Relaxed structures: V2CGe

Shear strain was applied to V2CGe between [1-100] and [11-20]. The strain is the decrease of the right angle between them, in hundredths of a radian. Only the atoms relaxed in the strained cells.

V2CGe (P63/mmc), relaxed in LDA (VASP):
{"group": "P6_3/mmc", "cell": {"a": 2.958, "c": 11.989}, "sites": [["C", "2a", 0, 0, 0], ["Ge", "2c", "1/3", "2/3", 0.25], ["V", "4f", "1/3", "2/3", 0.5886]]}

V2CGe (P63/mmc), relaxed in r2SCAN+SOC (our DFT code):
{"group": "P6_3/mmc", "cell": {"a": 3.001, "c": 12.033}, "sites": [["C", "2a", 0, 0, 0], ["Ge", "2c", "1/3", "2/3", 0.25], ["V", "4f", "1/3", "2/3", 0.5886]]}

V2CGe (P63/mmc), +1.12% shear strain between [1-100] and [11-20], relaxed in r2SCAN (our DFT code):
{"group": "P2_1/m", "cell": {"a": 2.987, "b": 12.034, "c": 3.001, "beta": 119.52}, "sites": [["C", "2a", 0, 0, 0], ["Ge", "2e", 0.3332, 0.75, 0.6693], ["V", "4f", 0.3334, 0.0886, 0.6663]]}

V2CGe (P63/mmc), +1.12% shear strain between [1-100] and [11-20], relaxed in PBEsol (our DFT code):
{"group": "P2_1/m", "cell": {"a": 2.954, "b": 12.085, "c": 2.969, "beta": 119.52}, "sites": [["C", "2a", 0, 0, 0], ["Ge", "2e", 0.3333, 0.75, 0.6695], ["V", "4f", 0.3334, 0.0882, 0.666]]}

V2CGe (P63/mmc), +1.12% shear strain between [1-100] and [11-20], relaxed in r2SCAN+SOC (our DFT code):
{"group": "P2_1/m", "cell": {"a": 2.987, "b": 12.033, "c": 3.001, "beta": 119.52}, "sites": [["C", "2a", 0, 0, 0], ["Ge", "2e", 0.3332, 0.75, 0.6693], ["V", "4f", 0.3334, 0.0886, 0.6663]]}

V2CGe (P63/mmc), +2.25% shear strain between [1-100] and [11-20], relaxed in r2SCAN (our DFT code):
{"group": "P2_1/m", "cell": {"a": 2.972, "b": 12.034, "c": 3.001, "beta": 119.03}, "sites": [["C", "2a", 0, 0, 0], ["Ge", "2e", 0.333, 0.75, 0.6718], ["V", "4f", 0.3335, 0.0887, 0.666]]}

V2CGe (P63/mmc), +2.25% shear strain between [1-100] and [11-20], relaxed in PBEsol (our DFT code):
{"group": "P2_1/m", "cell": {"a": 2.94, "b": 12.085, "c": 2.969, "beta": 119.03}, "sites": [["C", "2a", 0, 0, 0], ["Ge", "2e", 0.3331, 0.75, 0.6723], ["V", "4f", 0.3334, 0.0882, 0.6654]]}

V2CGe (P63/mmc), +2.25% shear strain between [1-100] and [11-20], relaxed in r2SCAN+SOC (our DFT code):
{"group": "P2_1/m", "cell": {"a": 2.972, "b": 12.033, "c": 3.002, "beta": 119.03}, "sites": [["C", "2a", 0, 0, 0], ["Ge", "2e", 0.333, 0.75, 0.6718], ["V", "4f", 0.3335, 0.0887, 0.666]]}

V2CGe (P63/mmc), +3.38% shear strain between [1-100] and [11-20], relaxed in r2SCAN (our DFT code):
{"group": "P2_1/m", "cell": {"a": 2.957, "b": 12.034, "c": 3.002, "beta": 118.54}, "sites": [["C", "2a", 0, 0, 0], ["Ge", "2e", 0.3326, 0.75, 0.6742], ["V", "4f", 0.3336, 0.0887, 0.6657]]}

V2CGe (P63/mmc), +3.38% shear strain between [1-100] and [11-20], relaxed in PBEsol (our DFT code):
{"group": "P2_1/m", "cell": {"a": 2.925, "b": 12.085, "c": 2.969, "beta": 118.54}, "sites": [["C", "2a", 0, 0, 0], ["Ge", "2e", 0.3327, 0.75, 0.675], ["V", "4f", 0.3336, 0.0882, 0.6648]]}

V2CGe (P63/mmc), +3.38% shear strain between [1-100] and [11-20], relaxed in LDA (VASP):
{"group": "P2_1/m", "cell": {"a": 2.915, "b": 11.989, "c": 2.959, "beta": 118.54}, "sites": [["C", "2a", 0, 0, 0], ["Ge", "2e", 0.3328, 0.75, 0.6752], ["V", "4f", 0.3335, 0.0886, 0.6646]]}

V2CGe (P63/mmc), +3.38% shear strain between [1-100] and [11-20], relaxed in r2SCAN+SOC (our DFT code):
{"group": "P2_1/m", "cell": {"a": 2.958, "b": 12.033, "c": 3.002, "beta": 118.54}, "sites": [["C", "2a", 0, 0, 0], ["Ge", "2e", 0.3326, 0.75, 0.6742], ["V", "4f", 0.3336, 0.0887, 0.6657]]}
